Relaxed structures: Ga2Te5

The amount of Nb in Ga2Te5 was varied, by putting it in place of one Ga atom in cells of 56, 28 and 14 atoms. In each cell the atoms and the lattice relaxed.

Nb substituting for Ga in Ga2Te5 (I4/m), 6.25% Nb, spin-polarized, relaxed in r2SCAN (our DFT code):
{"group": "I-4", "cell": {"a": 16.292, "c": 13.893}, "sites": [["Ga", "2b", 0, 0, 0.5], ["Ga", "2c", 0, 0.5, 0.25], ["Ga", "2d", 0, 0.5, 0.75], ["Ga", "4e", 0, 0, 0.2517], ["Ga", "4f", 0, 0.5, 0.0005], ["Ga", "8g", 0.2487, 0.7508, 0.9983], ["Ga", "8g", 0.2496, 0.7499, 0.2481], ["Nb", "2a", 0, 0, 0], ["Te", "8g", 0.0001, 0.7496, 0.3762], ["Te", "8g", 0.0003, 0.7481, 0.8732], ["Te", "8g", 0.0851, 0.5888, 0.6248], ["Te", "8g", 0.0853, 0.5889, 0.1249], ["Te", "8g", 0.0864, 0.0889, 0.6237], ["Te", "8g", 0.0872, 0.091, 0.1313], ["Te", "8g", 0.1608, 0.8364, 0.1241], ["Te", "8g", 0.1612, 0.3352, 0.1263], ["Te", "8g", 0.1614, 0.3357, 0.6271], ["Te", "8g", 0.1627, 0.8353, 0.622]]}

Nb substituting for Ga in Ga2Te5 (I4/m), 6.25% Nb, spin-polarized, relaxed in PBEsol (our DFT code):
{"group": "I-4", "cell": {"a": 15.735, "c": 13.671}, "sites": [["Ga", "2b", 0, 0, 0.5], ["Ga", "2c", 0, 0.5, 0.25], ["Ga", "2d", 0, 0.5, 0.75], ["Ga", "4e", 0, 0, 0.2511], ["Ga", "4f", 0, 0.5, 0.0005], ["Ga", "8g", 0.2486, 0.7508, 0.9984], ["Ga", "8g", 0.2499, 0.25, 0.7518], ["Nb", "2a", 0, 0, 0], ["Te", "8g", 0, 0.2508, 0.3763], ["Te", "8g", 0.0002, 0.2523, 0.874], ["Te", "8g", 0.0841, 0.5976, 0.6248], ["Te", "8g", 0.0845, 0.5975, 0.1249], ["Te", "8g", 0.0859, 0.0973, 0.6238], ["Te", "8g", 0.0866, 0.0983, 0.1293], ["Te", "8g", 0.1523, 0.836, 0.1243], ["Te", "8g", 0.1527, 0.3342, 0.1264], ["Te", "8g", 0.1527, 0.3351, 0.6267], ["Te", "8g", 0.1543, 0.835, 0.6218]]}

Nb substituting for Ga in Ga2Te5 (I4/m), 12.5% Nb, spin-polarized, relaxed in r2SCAN (our DFT code):
{"group": "I-4", "cell": {"a": 11.53, "c": 13.941}, "sites": [["Ga", "2a", 0, 0, 0], ["Ga", "2b", 0, 0, 0.5], ["Ga", "2d", 0, 0.5, 0.75], ["Ga", "4e", 0, 0, 0.2506], ["Ga", "4f", 0, 0.5, 0.5008], ["Nb", "2c", 0, 0.5, 0.25], ["Te", "8g", 0.001, 0.1741, 0.3753], ["Te", "8g", 0.0036, 0.1733, 0.8742], ["Te", "8g", 0.0038, 0.6747, 0.6261], ["Te", "8g", 0.0038, 0.6778, 0.1192], ["Te", "8g", 0.2472, 0.7477, 0.8755]]}

Nb substituting for Ga in Ga2Te5 (I4/m), 12.5% Nb, spin-polarized, relaxed in PBEsol (our DFT code):
{"group": "I-4", "cell": {"a": 11.118, "c": 13.698}, "sites": [["Ga", "2a", 0, 0, 0], ["Ga", "2b", 0, 0, 0.5], ["Ga", "2d", 0, 0.5, 0.75], ["Ga", "4e", 0, 0, 0.2508], ["Ga", "4f", 0, 0.5, 0.5004], ["Nb", "2c", 0, 0.5, 0.25], ["Te", "8g", 0.0103, 0.1829, 0.3753], ["Te", "8g", 0.0126, 0.6848, 0.1213], ["Te", "8g", 0.0137, 0.1816, 0.8738], ["Te", "8g", 0.0138, 0.6831, 0.6261], ["Te", "8g", 0.2471, 0.7473, 0.8745]]}

Nb substituting for Ga in Ga2Te5 (I4/m), 25% Nb, spin-polarized, relaxed in r2SCAN (our DFT code):
{"group": "P-4", "cell": {"a": 8.137, "c": 7.044}, "sites": [["Ga", "1b", 0, 0, 0.5], ["Ga", "1c", 0.5, 0.5, 0], ["Ga", "1d", 0.5, 0.5, 0.5], ["Nb", "1a", 0, 0, 0], ["Te", "2g", 0, 0.5, 0.2519], ["Te", "4h", 0.1734, 0.183, 0.7394], ["Te", "4h", 0.324, 0.6708, 0.751]]}

Nb substituting for Ga in Ga2Te5 (I4/m), 25% Nb, spin-polarized, relaxed in PBEsol (our DFT code) (doubtful):
{"group": "P-4", "cell": {"a": 7.789, "c": 7.102}, "sites": [["Ga", "1b", 0, 0, 0.5], ["Ga", "1c", 0.5, 0.5, 0], ["Ga", "1d", 0.5, 0.5, 0.5], ["Nb", "1a", 0, 0, 0], ["Te", "2g", 0, 0.5, 0.2409], ["Te", "4h", 0.1688, 0.1965, 0.7541], ["Te", "4h", 0.3052, 0.6679, 0.7521]]}

Nb substituting for Ga in Ga2Te5 (I4/m), 25% Nb, spin-polarized, relaxed in r2SCAN+rVV10 (VASP):
{"group": "P-4", "cell": {"a": 7.982, "c": 7.011}, "sites": [["Ga", "1b", 0, 0, 0.5], ["Ga", "1c", 0.5, 0.5, 0], ["Ga", "1d", 0.5, 0.5, 0.5], ["Nb", "1a", 0, 0, 0], ["Te", "2g", 0, 0.5, 0.2508], ["Te", "4h", 0.1718, 0.1924, 0.7387], ["Te", "4h", 0.3145, 0.6686, 0.7515]]}
